Computed properties of BaNiBiO6 (P312)

BaNiBiO6 was built from BaPtBiO6 (P312) by replacing Pt by Ni.

How was it computed?
Our DFT code relaxed the cell in r2SCAN, with our DFT code's soft PAW datasets, plane waves to 500 eV, Gaussian smearing of 0.1 eV. A copy was also relaxed with the hybrid HSE06 (our DFT code) and PBEsol (our DFT code).

Computing times, on virtual CPUs of a shared AMD EPYC server
Method | k-points | One run
r2SCAN (our DFT code) | 6×6×5 | 95 s on 1 CPU
PBEsol (our DFT code) | 6×6×5 | 65 s on 1 CPU
r2SCAN+rVV10 (our DFT code) | 6×6×5 | 60 s on 4 CPUs
TM (VASP) | 6×6×5 | not given
HSE06 (our DFT code) | 6×6×5 | 1.8 min on 6 CPUs
One run is the wall time to compute the 9-atom cell from scratch, at fixed geometry with those k-points, plus any analysis of its bands, orbitals and charges, which differs between methods.

HSE06 tends to make a metal's bands too wide and its moments too large, so a GGA is often nearer to measurement. The density of states is a broadened average over interpolated bands, and can be 20% or more from the value at the Fermi level itself. The spins were started parallel, and another order may lie lower. A review of the runs doubts the density of states from HSE06 (our DFT code), as the run may have ended in a false, metastable or unconverged electronic or spin state.

Where are the atoms?
data_BaNiBiO6
_symmetry_space_group_name_H-M 'P312'
_symmetry_Int_Tables_number 149
_cell_length_a 5.242
_cell_length_b 5.242
_cell_length_c 5.799
_cell_angle_alpha 90
_cell_angle_beta 90
_cell_angle_gamma 120
loop_
_atom_site_label
_atom_site_fract_x
_atom_site_fract_y
_atom_site_fract_z
O1 0.638 0.0356 0.3091
Ba1 0 0 0
Ni1 0.6667 0.3333 0.5
Bi1 0.3333 0.6667 0.5

What does the calculation predict?
Property | Method and value
Formation energy (eV/atom) | r2SCAN gives −1.264, HSE06 gives −1.014, PBEsol gives −1.191
Spin moment per atom (μB) | r2SCAN gives 0.11, HSE06 gives 0.11, PBEsol gives 0.11
Volume per atom (Å³) | r2SCAN gives 15.33, HSE06 gives 15.16, PBEsol gives 15.14
Bulk modulus (GPa) | PBEsol gives 87
Density of states at E_F (states/eV per atom) | r2SCAN gives 0.83, HSE06 gives 0.34, PBEsol gives 0.92
Shear modulus (GPa) | PBEsol gives 22

It has no band gap in r2SCAN, and the states at the Fermi level are mainly O p. It has none in HSE06 either.

What is known of its stability?
At 0 K, r2SCAN finds no imaginary vibration at the zone centre, though HSE06 finds it unstable, with imaginary vibration at the zone centre (down to 1284i cm⁻¹).